Relaxed structures: GaAlN2

One point defect at a time was put into GaAlN2: N vacancy (site 4 of 6); Ga-on-Al antisite (site 2 of 3). The perfect cell has 48 atoms. Its lattice was held, and the atoms relaxed.

A neutral N vacancy (site 4 of 6) in GaAlN2 (P3m1), 48-atom cell, spin-polarized, relaxed in PBE (VASP):
{"group": "P3m1", "cell": {"a": 6.344, "c": 15.418}, "sites": [["Al", "1a", 0, 0, 0.0007], ["Al", "1a", 0, 0, 0.6672], ["Al", "1c", "2/3", "1/3", 0.1629], ["Al", "3d", 0, 0.5, 0.6663], ["Al", "3d", 0.0001, 0.5001, 0.0009], ["Al", "3d", 0.1664, 0.3329, 0.163], ["Ga", "1a", 0, 0, 0.3323], ["Ga", "1c", "2/3", "1/3", 0.5014], ["Ga", "1c", "2/3", "1/3", 0.8342], ["Ga", "3d", 0.1601, 0.3202, 0.499], ["Ga", "3d", 0.1668, 0.3336, 0.8343], ["Ga", "3d", 0.5007, 0.0013, 0.331], ["N", "1a", 0, 0, 0.1249], ["N", "1a", 0, 0, 0.7912], ["N", "1c", "2/3", "1/3", 0.2863], ["N", "1c", "2/3", "1/3", 0.6298], ["N", "1c", "2/3", "1/3", 0.9635], ["N", "3d", 0.0003, 0.5001, 0.1251], ["N", "3d", 0.1662, 0.3324, 0.6294], ["N", "3d", 0.1664, 0.3328, 0.2876], ["N", "3d", 0.1667, 0.3334, 0.9635], ["N", "3d", 0.5, 0, 0.7906], ["N", "3d", 0.5001, 0.0002, 0.4584]]}

A neutral Ga-on-Al antisite (site 2 of 3) in GaAlN2 (P3m1), 48-atom cell, relaxed in PBE (VASP):
{"group": "P3m1", "cell": {"a": 6.344, "c": 15.418}, "sites": [["Al", "1a", 0, 0, 0.1628], ["Al", "1b", "1/3", "2/3", 0.001], ["Al", "3d", 0.0001, 0.5001, 0.1627], ["Al", "3d", 0.3331, 0.1665, 0.6672], ["Al", "3d", 0.3333, 0.1666, 0.0013], ["Ga", "1a", 0, 0, 0.5007], ["Ga", "1a", 0, 0, 0.8348], ["Ga", "1b", "1/3", "2/3", 0.3298], ["Ga", "1b", "1/3", "2/3", 0.6677], ["Ga", "3d", 0.3331, 0.1666, 0.3294], ["Ga", "3d", 0.5003, 0.0007, 0.5002], ["Ga", "3d", 0.5008, 0.0016, 0.8355], ["N", "1a", 0, 0, 0.2862], ["N", "1a", 0, 0, 0.6298], ["N", "1a", 0, 0, 0.9636], ["N", "1b", "1/3", "2/3", 0.1246], ["N", "1b", "1/3", "2/3", 0.4581], ["N", "1b", "1/3", "2/3", 0.7951], ["N", "3d", 0.0002, 0.5001, 0.2863], ["N", "3d", 0.3329, 0.1664, 0.4575], ["N", "3d", 0.3332, 0.1666, 0.1249], ["N", "3d", 0.3333, 0.1666, 0.7911], ["N", "3d", 0.5003, 0.0006, 0.964], ["N", "3d", 0.5038, 0.0077, 0.6285]]}
